Computed properties of Zr3WN4 (Pm-3m)

Zr3WN4 was modelled from Zr3NbN4 (Pm-3m; itself made from ZrN by substitution) by replacing Nb by W.

How was it computed?
r2SCAN: meta-GGA DFT (our DFT code), gave the structure
PBEsol: plane-wave DFT (our DFT code), relaxed for itself
PET-OMat-S: machine-learned potential, relaxed for itself

Computing times, on virtual CPUs of a shared Intel Xeon (Granite Rapids) server
Method | k-points | One run
r2SCAN (our DFT code) | 8×8×8 | 36 s on 1 CPU
r2SCAN (VASP) | 8×8×8 | not given
PBEsol (our DFT code) | 8×8×8 | 18 s on 1 CPU
LAK (VASP) | 8×8×8 | not given
PET-OMat-S | n/a | under 1 s on 1 CPU
One run is the wall time to compute the 8-atom cell from scratch, at fixed geometry with those k-points, plus any analysis of its bands, orbitals and charges, which differs between methods.

A machine-learned potential finds that this structure, once disturbed, distorts and gains at least 24 meV per atom. The density of states is a broadened average over interpolated bands, and can be 20% or more from the value at the Fermi level itself.

Where are the atoms?
The crystal is cubic (Pm-3m). Its primitive cell in POSCAR format:
Zr3WN4
1.0
4.5171 0 0
0 4.5171 0
0 0 4.5171
N Zr W
4 3 1
Direct
0 0 0
0.5 0 0.5
0 0.5 0.5
0.5 0.5 0
0 0.5 0
0.5 0 0
0 0 0.5
0.5 0.5 0.5

What does the calculation predict?
Property | r2SCAN | PBEsol | PET-OMat-S
Formation energy (eV/atom) | −1.397 | −1.428 | −1.301
Volume per atom (Å³) | 11.52 | 11.27 | 11.61
Bulk modulus (GPa) | n/a | 295 | 263
Density of states at E_F (states/eV per atom) | 0.47 | 0.46 | n/a
Shear modulus (GPa) | n/a | n/a | 108
Debye temperature from elasticity (K) | n/a | n/a | 505

It has no band gap in r2SCAN, and the states at the Fermi level are mainly W d and Zr d. Local-orbital PBEsol in the program SIESTA disagrees on the shear modulus, giving 148 GPa.

What is known of its stability?
At 0 K, PBEsol finds it unstable, with imaginary vibration at the zone centre (down to 94i cm⁻¹).